VCr7 (I4/mmm)

The starting structure is a calculated one from the Alexandria database (agm005547760).

r2SCAN: meta-GGA DFT (our DFT code), gave the structure
HSE06: hybrid DFT (our DFT code), at the r2SCAN geometry
PBEsol: plane-wave DFT (our DFT code), relaxed for itself
PET-OMat-S: machine-learned potential, relaxed for itself

Computing times, on virtual CPUs of a shared AMD EPYC server
Method | k-points | One run
r2SCAN (our DFT code) | 10×10×10 | 61 s on 2 CPUs
r2SCAN (GPAW) | 10×10×10 | not given
PBEsol (our DFT code) | 10×10×10 | 60 s on 2 CPUs
r2SCAN+rVV10 (our DFT code) | 10×10×10 | 39 s on 1 CPU
HSE06 (our DFT code) | 10×10×10 | 1.9 min on 16 CPUs
PET-OMat-S | n/a | under 1 s on 1 CPU
One run is the wall time to compute the 8-atom cell from scratch, at fixed geometry with those k-points, plus any analysis of its bands, orbitals and charges, which differs between methods.

The properties listed below are for a state with no moment on Cr. HSE06 tends to make a metal's bands too wide and its moments too large, so a GGA is often nearer to measurement. The density of states is a broadened average over interpolated bands, and can be 20% or more from the value at the Fermi level itself. A review of the runs doubts the formation energy from r2SCAN (our DFT code), r2SCAN+rVV10 (our DFT code) and HSE06 (our DFT code), as the reference from which the result counts may be unsound.

Property | r2SCAN | HSE06 | PBEsol | PET-OMat-S
Formation energy (eV/atom) | 0.190 | n/a | −0.037 | −0.034
Volume per atom (Å³) | 11.52 | n/a | 11.33 | 11.73
Bulk modulus (GPa) | n/a | n/a | 272 | 216
Density of states at E_F (states/eV per atom) | 0.54 | 0.42 | 0.60 | n/a
Shear modulus (GPa) | n/a | n/a | 126 | 107
Debye temperature from elasticity (K) | n/a | n/a | 603 | 557
Highest phonon at Γ (cm⁻¹) | n/a | n/a | 350 | 338

It has no band gap in r2SCAN, and the states at the Fermi level are mainly Cr d. It has none in HSE06 either.

At 0 K, PBEsol finds no imaginary vibration at the zone centre. In r2SCAN it is unstable against its elements.

The crystal is tetragonal (I4/mmm). Its primitive cell in extended XYZ format, in Å:
8
Lattice="0 -4.0211 0 -4.0211 0 0 2.0106 -2.0106 -5.6995" pbc="T T T"
V 0 0 0
Cr -2.011 -2.011 0
Cr -2.011 -2.011 -2.854
Cr 0 -4.021 -2.846
Cr -2.011 -4.021 -4.259
Cr 0 -2.011 -1.44
Cr 0 -2.011 -4.259
Cr -2.011 -4.021 -1.44